Relaxed structures: Na2BaSi4

In Na2BaSi4, every Na atom was replaced by Li, K or Cs. Each began in the structure of Na2BaSi4, and the atoms and the lattice relaxed within its symmetry.

Na2BaSi4 (Ima2), relaxed in PBE:
{"group": "Ima2", "cell": {"a": 9.55, "b": 18.07, "c": 8.549}, "sites": [["Ba", "4a", 0, 0, 0.9997], ["Ba", "4b", 0.25, 0.1674, 0.668], ["Na", "4a", 0, 0, 0.4986], ["Na", "4b", 0.25, 0.6242, 0.8327], ["Na", "8c", 0.0341, 0.7257, 0.4976], ["Si", "4b", 0.25, 0.0462, 0.2751], ["Si", "4b", 0.25, 0.1353, 0.0599], ["Si", "4b", 0.25, 0.5258, 0.2214], ["Si", "4b", 0.25, 0.6178, 0.4263], ["Si", "8c", 0.1207, 0.1599, 0.2962], ["Si", "8c", 0.1215, 0.6402, 0.1884]]}
